Relaxed structures: ScSbIn2O6

In ScSbIn2O6, every In atom was replaced by Ga, Y or La. Each began in the structure of ScSbIn2O6, and the atoms and the lattice relaxed within its symmetry.

ScSbIn2O6 (R3), relaxed in r2SCAN (VASP):
{"group": "R3", "cell": {"a": 5.625, "c": 28.7}, "sites": [["In", "3a", 0, 0, 0.1076], ["In", "3a", 0, 0, 0.3618], ["In", "3a", 0, 0, 0.6125], ["In", "3a", 0, 0, 0.8577], ["O", "9b", 0.0366, 0.6262, 0.4701], ["O", "9b", 0.042, 0.4181, 0.2224], ["O", "9b", 0.0429, 0.3631, 0.7178], ["O", "9b", 0.0499, 0.6778, 0.9704], ["Sb", "3a", 0, 0, 0.2516], ["Sb", "3a", 0, 0, 0.5027], ["Sc", "3a", 0, 0, 0.0027], ["Sc", "3a", 0, 0, 0.7532]]}

ScSbIn2O6 (R3), relaxed in PBEsol (VASP):
{"group": "R3", "cell": {"a": 5.597, "c": 28.738}, "sites": [["In", "3a", 0, 0, 0.1073], ["In", "3a", 0, 0, 0.3614], ["In", "3a", 0, 0, 0.6123], ["In", "3a", 0, 0, 0.8578], ["O", "9b", 0.0338, 0.7389, 0.8032], ["O", "9b", 0.035, 0.2914, 0.5556], ["O", "9b", 0.0431, 0.362, 0.7184], ["O", "9b", 0.0463, 0.6794, 0.9712], ["Sb", "3a", 0, 0, 0.2512], ["Sb", "3a", 0, 0, 0.5011], ["Sc", "3a", 0, 0, 0.0028], ["Sc", "3a", 0, 0, 0.7525]]}

ScSbGa2O6 (R3), relaxed in PBEsol (VASP):
{"group": "R3", "cell": {"a": 5.337, "c": 27.277}, "sites": [["Ga", "3a", 0, 0, 0.1076], ["Ga", "3a", 0, 0, 0.3594], ["Ga", "3a", 0, 0, 0.6085], ["Ga", "3a", 0, 0, 0.8562], ["O", "9b", 0.0201, 0.5863, 0.4724], ["O", "9b", 0.0222, 0.3815, 0.7206], ["O", "9b", 0.0238, 0.4354, 0.2229], ["O", "9b", 0.0261, 0.7195, 0.3052], ["Sb", "3a", 0, 0, 0.2474], ["Sb", "3a", 0, 0, 0.4977], ["Sc", "3a", 0, 0, 0.0011], ["Sc", "3a", 0, 0, 0.7508]]}

ScSbY2O6 (R3), unstable to distortion according to a learned potential, relaxed in PBEsol (VASP):
{"group": "R3", "cell": {"a": 5.74, "c": 28.426}, "sites": [["O", "9b", 0.0188, 0.3901, 0.6181], ["O", "9b", 0.0332, 0.6303, 0.3638], ["O", "9b", 0.0708, 0.6931, 0.8642], ["O", "9b", 0.0816, 0.384, 0.1088], ["Sb", "3a", 0, 0, 0.4949], ["Sb", "3a", 0, 0, 0.7493], ["Sc", "3a", 0, 0, 0.2475], ["Sc", "3a", 0, 0, 0.9996], ["Y", "3a", 0, 0, 0.1402], ["Y", "3a", 0, 0, 0.3818], ["Y", "3a", 0, 0, 0.6372], ["Y", "3a", 0, 0, 0.8927]]}

ScSbLa2O6 (R3), relaxed in PBEsol (VASP):
{"group": "R3", "cell": {"a": 5.98, "c": 27.45}, "sites": [["La", "3a", 0, 0, 0.1172], ["La", "3a", 0, 0, 0.3694], ["La", "3a", 0, 0, 0.6247], ["La", "3a", 0, 0, 0.8708], ["O", "9b", 0.002, 0.7347, 0.8024], ["O", "9b", 0.0731, 0.343, 0.7126], ["O", "9b", 0.0818, 0.4033, 0.2205], ["O", "9b", 0.0903, 0.735, 0.9655], ["Sb", "3a", 0, 0, 0.2489], ["Sb", "3a", 0, 0, 0.5024], ["Sc", "3a", 0, 0, 0.0016], ["Sc", "3a", 0, 0, 0.7539]]}

ScSbGa2O6 (R3), held on the lattice of ScSbIn2O6, relaxed in r2SCAN (VASP):
{"group": "R3", "cell": {"a": 5.625, "c": 28.699}, "sites": [["Ga", "3a", 0, 0, 0.1446], ["Ga", "3a", 0, 0, 0.3925], ["Ga", "3a", 0, 0, 0.6355], ["Ga", "3a", 0, 0, 0.8761], ["O", "9b", 0.0357, 0.3424, 0.6176], ["O", "9b", 0.0609, 0.7068, 0.365], ["O", "9b", 0.125, 0.3576, 0.1146], ["O", "9b", 0.1255, 0.7637, 0.8636], ["Sb", "3a", 0, 0, 0.4953], ["Sb", "3a", 0, 0, 0.7426], ["Sc", "3a", 0, 0, 0.2485], ["Sc", "3a", 0, 0, 0.9905]]}

ScSbGa2O6 (R3), held on the lattice of ScSbIn2O6, relaxed in PBEsol (VASP):
{"group": "R3", "cell": {"a": 5.597, "c": 28.739}, "sites": [["Ga", "3a", 0, 0, 0.1199], ["Ga", "3a", 0, 0, 0.3637], ["Ga", "3a", 0, 0, 0.6085], ["Ga", "3a", 0, 0, 0.8561], ["O", "9b", 0.0124, 0.3729, 0.7166], ["O", "9b", 0.0205, 0.6299, 0.969], ["O", "9b", 0.0237, 0.4489, 0.2191], ["O", "9b", 0.0276, 0.5774, 0.4692], ["Sb", "3a", 0, 0, 0.2565], ["Sb", "3a", 0, 0, 0.5039], ["Sc", "3a", 0, 0, 0.0094], ["Sc", "3a", 0, 0, 0.7522]]}
